Relaxed structures: Sr3Nb4O12

In Sr3Nb4O12, one Nb atom in 8 was replaced by Hf, Ta or W. All runs used one cell of 38 atoms, in which the atoms and the lattice relaxed.

Sr3Nb4O12 (Im-3), relaxed in vdW-DF2 (VASP):
{"group": "Im-3", "cell": {"a": 8.156}, "sites": [["Nb", "8c", 0.25, 0.25, 0.25], ["O", "24g", 0, 0.2421, 0.2699], ["Sr", "6b", 0, 0, 0.5]]}

Sr3Nb4O12 (Im-3), relaxed in r2SCAN+SOC (our DFT code):
{"group": "Im-3", "cell": {"a": 7.994}, "sites": [["Nb", "8c", 0.25, 0.25, 0.25], ["O", "24g", 0, 0.2459, 0.2661], ["Sr", "6b", 0, 0, 0.5]]}

Sr3Nb4O12 (Im-3), relaxed in HSE06 (our DFT code):
{"group": "Im-3", "cell": {"a": 7.964}, "sites": [["Nb", "8c", 0.25, 0.25, 0.25], ["O", "24g", 0, 0.2497, 0.2621], ["Sr", "6b", 0, 0, 0.5]]}

Sr3Nb4O12 (Im-3), relaxed in HSEsol (our DFT code):
{"group": "Im-3", "cell": {"a": 7.912}, "sites": [["Nb", "8c", 0.25, 0.25, 0.25], ["O", "24g", 0, 0.2471, 0.2648], ["Sr", "6b", 0, 0, 0.5]]}

Hf substituting for Nb in Sr3Nb4O12 (Im-3), 1 in 8, relaxed in r2SCAN (our DFT code):
{"group": "R-3", "cell": {"a": 11.343, "c": 13.819}, "sites": [["Hf", "3a", 0, 0, 0], ["Nb", "3b", 0, 0, 0.5], ["Nb", "9d", 0, 0.5, 0.5], ["Nb", "9e", 0, 0.5, 0], ["O", "18f", 0.0083, 0.7386, 0.7413], ["O", "18f", 0.0087, 0.7593, 0.242], ["O", "18f", 0.0633, 0.8872, 0.9202], ["O", "18f", 0.0837, 0.913, 0.4207], ["Sr", "18f", 0.0065, 0.5039, 0.2513]]}

Hf substituting for Nb in Sr3Nb4O12 (Im-3), 1 in 8, relaxed in PBEsol (our DFT code):
{"group": "R-3", "cell": {"a": 11.296, "c": 13.757}, "sites": [["Hf", "3a", 0, 0, 0], ["Nb", "3b", 0, 0, 0.5], ["Nb", "9d", 0, 0.5, 0.5], ["Nb", "9e", 0, 0.5, 0], ["O", "18f", 0.0095, 0.7384, 0.7401], ["O", "18f", 0.0096, 0.7612, 0.2409], ["O", "18f", 0.0603, 0.8842, 0.9201], ["O", "18f", 0.0832, 0.9125, 0.4206], ["Sr", "18f", 0.0072, 0.5039, 0.2515]]}

Hf substituting for Nb in Sr3Nb4O12 (Im-3), 1 in 8, relaxed in vdW-DF2 (VASP):
{"group": "R-3", "cell": {"a": 11.57, "c": 14.106}, "sites": [["Hf", "3a", 0, 0, 0], ["Nb", "3b", 0, 0, 0.5], ["Nb", "9d", 0, 0.5, 0.5], ["Nb", "9e", 0, 0.5, 0], ["O", "18f", 0.0095, 0.7399, 0.74], ["O", "18f", 0.0099, 0.759, 0.2407], ["O", "18f", 0.0625, 0.8869, 0.92], ["O", "18f", 0.0811, 0.9103, 0.4208], ["Sr", "18f", 0.0058, 0.5031, 0.2512]]}

Hf substituting for Nb in Sr3Nb4O12 (Im-3), 1 in 8, relaxed in r2SCAN+SOC (our DFT code):
{"group": "R-3", "cell": {"a": 11.342, "c": 13.818}, "sites": [["Hf", "3a", 0, 0, 0], ["Nb", "3b", 0, 0, 0.5], ["Nb", "9d", 0, 0.5, 0.5], ["Nb", "9e", 0, 0.5, 0], ["O", "18f", 0.0082, 0.7387, 0.7413], ["O", "18f", 0.0087, 0.7592, 0.242], ["O", "18f", 0.0634, 0.8873, 0.9202], ["O", "18f", 0.0837, 0.913, 0.4207], ["Sr", "18f", 0.0064, 0.5038, 0.2512]]}

Hf substituting for Nb in Sr3Nb4O12 (Im-3), 1 in 8, relaxed in HSE06 (our DFT code):
{"group": "R-3", "cell": {"a": 11.306, "c": 13.772}, "sites": [["Hf", "3a", 0, 0, 0], ["Nb", "3b", 0, 0, 0.5], ["Nb", "9d", 0, 0.5, 0.5], ["Nb", "9e", 0, 0.5, 0], ["O", "18f", 0.0076, 0.7393, 0.7419], ["O", "18f", 0.0082, 0.7582, 0.2426], ["O", "18f", 0.0651, 0.8884, 0.9199], ["O", "18f", 0.0837, 0.9131, 0.4206], ["Sr", "18f", 0.0073, 0.5044, 0.2513]]}

Ta substituting for Nb in Sr3Nb4O12 (Im-3), 1 in 8, relaxed in r2SCAN (our DFT code):
{"group": "R-3", "cell": {"a": 11.304, "c": 13.846}, "sites": [["Nb", "3b", 0, 0, 0.5], ["Nb", "9d", 0, 0.5, 0.5], ["Nb", "9e", 0, 0.5, 0], ["O", "18f", 0.0062, 0.7482, 0.2434], ["O", "18f", 0.0071, 0.7463, 0.7433], ["O", "18f", 0.0732, 0.9038, 0.921], ["O", "18f", 0.0767, 0.906, 0.4207], ["Sr", "18f", 0.0019, 0.5011, 0.2501], ["Ta", "3a", 0, 0, 0]]}

Ta substituting for Nb in Sr3Nb4O12 (Im-3), 1 in 8, relaxed in PBEsol (our DFT code):
{"group": "R-3", "cell": {"a": 11.26, "c": 13.789}, "sites": [["Nb", "3b", 0, 0, 0.5], ["Nb", "9d", 0, 0.5, 0.5], ["Nb", "9e", 0, 0.5, 0], ["O", "18f", 0.008, 0.7501, 0.2417], ["O", "18f", 0.0088, 0.7466, 0.7416], ["O", "18f", 0.0698, 0.9002, 0.9208], ["O", "18f", 0.0749, 0.9043, 0.4205], ["Sr", "18f", 0.0023, 0.5013, 0.2502], ["Ta", "3a", 0, 0, 0]]}

Ta substituting for Nb in Sr3Nb4O12 (Im-3), 1 in 8, relaxed in vdW-DF2 (VASP):
{"group": "R-3", "cell": {"a": 11.538, "c": 14.129}, "sites": [["Nb", "3b", 0, 0, 0.5], ["Nb", "9d", 0, 0.5, 0.5], ["Nb", "9e", 0, 0.5, 0], ["O", "18f", 0.0087, 0.7507, 0.2409], ["O", "18f", 0.0096, 0.7464, 0.7408], ["O", "18f", 0.068, 0.8985, 0.921], ["O", "18f", 0.0744, 0.9036, 0.4207], ["Sr", "18f", 0.0025, 0.5014, 0.2502], ["Ta", "3a", 0, 0, 0]]}

Ta substituting for Nb in Sr3Nb4O12 (Im-3), 1 in 8, relaxed in r2SCAN+SOC (our DFT code):
{"group": "R-3", "cell": {"a": 11.304, "c": 13.846}, "sites": [["Nb", "3b", 0, 0, 0.5], ["Nb", "9d", 0, 0.5, 0.5], ["Nb", "9e", 0, 0.5, 0], ["O", "18f", 0.0062, 0.7484, 0.2434], ["O", "18f", 0.007, 0.7462, 0.7434], ["O", "18f", 0.0732, 0.9037, 0.921], ["O", "18f", 0.077, 0.9062, 0.4207], ["Sr", "18f", 0.0019, 0.5011, 0.2501], ["Ta", "3a", 0, 0, 0]]}

Ta substituting for Nb in Sr3Nb4O12 (Im-3), 1 in 8, relaxed in HSE06 (our DFT code):
{"group": "R-3", "cell": {"a": 11.266, "c": 13.794}, "sites": [["Nb", "3b", 0, 0, 0.5], ["Nb", "9d", 0, 0.5, 0.5], ["Nb", "9e", 0, 0.5, 0], ["O", "18f", 0.0042, 0.7474, 0.2455], ["O", "18f", 0.005, 0.7454, 0.7454], ["O", "18f", 0.0764, 0.9066, 0.9208], ["O", "18f", 0.0798, 0.9092, 0.4206], ["Sr", "18f", 0.0024, 0.5013, 0.2502], ["Ta", "3a", 0, 0, 0]]}

W substituting for Nb in Sr3Nb4O12 (Im-3), 1 in 8, relaxed in r2SCAN (our DFT code):
{"group": "R-3", "cell": {"a": 11.276, "c": 13.831}, "sites": [["Nb", "3b", 0, 0, 0.5], ["Nb", "9d", 0, 0.5, 0.5], ["Nb", "9e", 0, 0.5, 0], ["O", "18f", 0.0057, 0.7422, 0.2443], ["O", "18f", 0.0058, 0.7513, 0.7443], ["O", "18f", 0.0718, 0.9011, 0.4207], ["O", "18f", 0.0803, 0.9131, 0.9209], ["Sr", "18f", 0.0016, 0.5014, 0.7505], ["W", "3a", 0, 0, 0]]}

W substituting for Nb in Sr3Nb4O12 (Im-3), 1 in 8, relaxed in PBEsol (our DFT code):
{"group": "R-3", "cell": {"a": 11.233, "c": 13.775}, "sites": [["Nb", "3b", 0, 0, 0.5], ["Nb", "9d", 0, 0.5, 0.5], ["Nb", "9e", 0, 0.5, 0], ["O", "18f", 0.007, 0.7421, 0.243], ["O", "18f", 0.007, 0.7531, 0.743], ["O", "18f", 0.0688, 0.8983, 0.4206], ["O", "18f", 0.0795, 0.9123, 0.9207], ["Sr", "18f", 0.0017, 0.5016, 0.7507], ["W", "3a", 0, 0, 0]]}

W substituting for Nb in Sr3Nb4O12 (Im-3), 1 in 8, relaxed in vdW-DF2 (VASP):
{"group": "R-3", "cell": {"a": 11.515, "c": 14.118}, "sites": [["Nb", "3b", 0, 0, 0.5], ["Nb", "9d", 0, 0.5, 0.5], ["Nb", "9e", 0, 0.5, 0], ["O", "18f", 0.0081, 0.7525, 0.7418], ["O", "18f", 0.0083, 0.7435, 0.2418], ["O", "18f", 0.0683, 0.8976, 0.4207], ["O", "18f", 0.0771, 0.909, 0.9209], ["Sr", "18f", 0.0014, 0.5011, 0.7506], ["W", "3a", 0, 0, 0]]}

W substituting for Nb in Sr3Nb4O12 (Im-3), 1 in 8, relaxed in r2SCAN+SOC (our DFT code):
{"group": "R-3", "cell": {"a": 11.276, "c": 13.833}, "sites": [["Nb", "3b", 0, 0, 0.5], ["Nb", "9d", 0, 0.5, 0.5], ["Nb", "9e", 0, 0.5, 0], ["O", "18f", 0.0057, 0.7423, 0.2443], ["O", "18f", 0.0058, 0.7512, 0.7442], ["O", "18f", 0.0719, 0.9013, 0.4207], ["O", "18f", 0.0802, 0.9129, 0.9209], ["Sr", "18f", 0.0014, 0.5014, 0.7505], ["W", "3a", 0, 0, 0]]}

W substituting for Nb in Sr3Nb4O12 (Im-3), 1 in 8, relaxed in HSE06 (our DFT code):
{"group": "R-3", "cell": {"a": 11.234, "c": 13.781}, "sites": [["Nb", "3b", 0, 0, 0.5], ["Nb", "9d", 0, 0.5, 0.5], ["Nb", "9e", 0, 0.5, 0], ["O", "18f", 0.0038, 0.7433, 0.2463], ["O", "18f", 0.0039, 0.7485, 0.7461], ["O", "18f", 0.0766, 0.906, 0.4206], ["O", "18f", 0.0811, 0.9138, 0.9206], ["Sr", "18f", 0.0013, 0.5012, 0.7503], ["W", "3a", 0, 0, 0]]}

W substituting for Nb in Sr3Nb4O12 (Im-3), 1 in 8, relaxed in HSEsol (our DFT code):
{"group": "R-3", "cell": {"a": 11.162, "c": 13.688}, "sites": [["Nb", "3b", 0, 0, 0.5], ["Nb", "9d", 0, 0.5, 0.5], ["Nb", "9e", 0, 0.5, 0], ["O", "18f", 0.0051, 0.7505, 0.7449], ["O", "18f", 0.0052, 0.7425, 0.2449], ["O", "18f", 0.0731, 0.9025, 0.4207], ["O", "18f", 0.0808, 0.9133, 0.9208], ["Sr", "18f", 0.0019, 0.5016, 0.7504], ["W", "3a", 0, 0, 0]]}
